Computed properties of TiTaW2Si2 (Fmm2)

TiTaW2Si2 was derived from HfTaW2Si2 (Fmm2; itself made from Ta2Si by substitution) by replacing Hf by Ti.

The geometry is from r2SCAN (500 eV cutoff) under symmetry constraints. Values from the hybrid HSE06 follow a separate relaxation.

Computing times, on virtual CPUs of a shared AMD EPYC server
Method | k-points | One run
r2SCAN | 10×10×10 | 2.2 min on 1 CPU
r2SCAN+SOC | 10×10×10 | 2.5 min on 2 CPUs
HSE06 | 8×8×8 | 1.9 min on 4 CPUs
PBEsol+DMFT (w2dynamics) | 8×8×8 | not given
One run is the wall time to compute the 6-atom cell from scratch, at fixed geometry with those k-points, plus any analysis of its bands, orbitals and charges, which differs between methods. DMFT's k-points and times are for primitive cells, which can have fewer atoms, and one run covers its bands and all the iterations of its loop.

The plasma energy is the unscreened one, from the bands' slopes on the Fermi surface, which was sampled on a fine grid of its own, and not on the k-mesh. It is not the plasmon's energy, which is shifted by transitions between bands. Among metals that have been measured, Drude fits to optical data mostly come within 10% of such values for simple and noble metals. They are up to about 40% lower for transition metals and their compounds, and lower still for strongly correlated ones. The mean over directions is a root mean square. Spin-orbit coupling can matter with Ta and W: in tests on metals with 5d elements, it lowered the plasma energy by 5% typically and 17% at most. The resistivity is only the part that phonons cause in a perfect, ordered crystal, by the Boltzmann equation with harmonic phonons and no thermal expansion. In tests, half of 74 compounds measured 1.1 to 2 times r2SCAN's value, or 1.2 to 2.1 times PBEsol's, in part from their defects. A quarter measured more, carbides often several times as much, and a few about a third less than was computed. Spin-orbit coupling is left out, and can matter with Ta or W: in tests with Ta, W, Re, Ir and Pt, leaving it out put the resistivity 4 to 36% low. With a mean free path under about 3 nm a real metal's resistivity begins to saturate. That is left out, and may be why PBEsol puts titanium's and vanadium's about 25% high. Vanadium's is 60% high in r2SCAN, which makes its coupling too strong. The mean over directions is the inverse of the mean conductivity, and is near a polycrystal's value. HSE06 tends to make a metal's bands too wide and its moments too large, so a GGA is often nearer to measurement.

The crystal is orthorhombic, Fmm2 (No. 42), with a = 4.979 Å, b = 8.565 Å, c = 8.397 Å. Its sites are Si 8b (1/4, 1/4, 0.248); Ti 4a (0, 0, 0.166); Ta 4a (0, 0, 0.840); W 8c (0, 0.159, 0.499).

Formation energy (eV/atom): r2SCAN gives −0.439, HSE06 gives −0.450
Volume per atom (Å³): r2SCAN gives 14.92, HSE06 gives 14.85
Resistivity from phonons at 300 K (mean over directions), in μΩ cm: r2SCAN gives 48.2
Drude plasma energy (mean over directions), in eV: r2SCAN gives 4.13

It has no band gap in r2SCAN, and the states at the Fermi level are mainly W d and Ti d. It has none in HSE06 either. Dynamical mean-field theory (PBEsol+DMFT in w2dynamics; U = 3.7 eV and J = 0.57 eV on Ti d) describes the paramagnet at 600 K. Such results depend on U and J. The paramagnet is a Fermi liquid. It has a mass enhancement of 1.0 and no large unscreened d moment.

At 0 K, r2SCAN finds no imaginary vibration in a supercell of 162 atoms.